Relaxed structures: HfZr2NbN4

In HfZr2NbN4, every Zr atom was replaced by Ti or Mo. Each began in the structure of HfZr2NbN4, and the atoms and the lattice relaxed within its symmetry.

HfZr2NbN4 (Pmm2), relaxed in PBEsol (our DFT code):
{"group": "Pmm2", "cell": {"a": 3.097, "b": 5.447, "c": 5.374}, "sites": [["Hf", "1d", 0.5, 0.5, 0.8325], ["N", "2g", 0, 0.2468, 0.0023], ["N", "2h", 0.5, 0.248, 0.4981], ["Nb", "1c", 0.5, 0, 0.1681], ["Zr", "1a", 0, 0, 0.6661], ["Zr", "1b", 0, 0.5, 0.3323]]}

HfZr2NbN4 (Pmm2), relaxed in LDA (Quantum ESPRESSO):
{"group": "Pmm2", "cell": {"a": 3.076, "b": 5.413, "c": 5.337}, "sites": [["Hf", "1d", 0.5, 0.5, 0.8327], ["N", "2g", 0, 0.247, 0.002], ["N", "2h", 0.5, 0.2482, 0.4984], ["Nb", "1c", 0.5, 0, 0.168], ["Zr", "1a", 0, 0, 0.6661], ["Zr", "1b", 0, 0.5, 0.3325]]}

HfTi2NbN4 (Pmm2), relaxed in r2SCAN (our DFT code):
{"group": "Pmm2", "cell": {"a": 3.0, "b": 5.317, "c": 5.198}, "sites": [["Hf", "1d", 0.5, 0.5, 0.8303], ["N", "2g", 0, 0.2471, 0.0027], ["N", "2h", 0.5, 0.2481, 0.4975], ["Nb", "1c", 0.5, 0, 0.1709], ["Ti", "1a", 0, 0, 0.6619], ["Ti", "1b", 0, 0.5, 0.3365]]}

HfTi2NbN4 (Pmm2), relaxed in PBEsol (our DFT code):
{"group": "Pmm2", "cell": {"a": 2.984, "b": 5.273, "c": 5.169}, "sites": [["Hf", "1d", 0.5, 0.5, 0.8307], ["N", "2g", 0, 0.2461, 0.0031], ["N", "2h", 0.5, 0.2477, 0.4971], ["Nb", "1c", 0.5, 0, 0.1706], ["Ti", "1a", 0, 0, 0.6625], ["Ti", "1b", 0, 0.5, 0.3358]]}

HfMo2NbN4 (Pmm2), relaxed in PBEsol (our DFT code):
{"group": "Pmm2", "cell": {"a": 2.953, "b": 5.492, "c": 5.097}, "sites": [["Hf", "1d", 0.5, 0.5, 0.8324], ["Mo", "1a", 0, 0, 0.6675], ["Mo", "1b", 0, 0.5, 0.3369], ["N", "2g", 0, 0.2444, 0.0014], ["N", "2h", 0.5, 0.2459, 0.4959], ["Nb", "1c", 0.5, 0, 0.1684]]}

HfMo2NbN4 (Pmm2), relaxed in LDA (Quantum ESPRESSO):
{"group": "Pmm2", "cell": {"a": 2.933, "b": 5.455, "c": 5.064}, "sites": [["Hf", "1d", 0.5, 0.5, 0.8324], ["Mo", "1a", 0, 0, 0.6677], ["Mo", "1b", 0, 0.5, 0.3366], ["N", "2g", 0, 0.2447, 0.0011], ["N", "2h", 0.5, 0.2462, 0.4964], ["Nb", "1c", 0.5, 0, 0.1683]]}

HfTi2NbN4 (Pmm2), held on the lattice of HfZr2NbN4, relaxed in r2SCAN (our DFT code):
{"group": "Pmm2", "cell": {"a": 3.115, "b": 5.497, "c": 5.407}, "sites": [["Hf", "1d", 0.5, 0.5, 0.8297], ["N", "2g", 0, 0.2476, 0.003], ["N", "2h", 0.5, 0.2477, 0.4974], ["Nb", "1c", 0.5, 0, 0.1717], ["Ti", "1a", 0, 0, 0.6591], ["Ti", "1b", 0, 0.5, 0.3387]]}

HfTi2NbN4 (Pmm2), held on the lattice of HfZr2NbN4, relaxed in PBEsol (our DFT code):
{"group": "Pmm2", "cell": {"a": 3.097, "b": 5.447, "c": 5.374}, "sites": [["Hf", "1d", 0.5, 0.5, 0.8303], ["N", "2g", 0, 0.2462, 0.0035], ["N", "2h", 0.5, 0.2473, 0.4969], ["Nb", "1c", 0.5, 0, 0.1715], ["Ti", "1a", 0, 0, 0.6606], ["Ti", "1b", 0, 0.5, 0.3368]]}
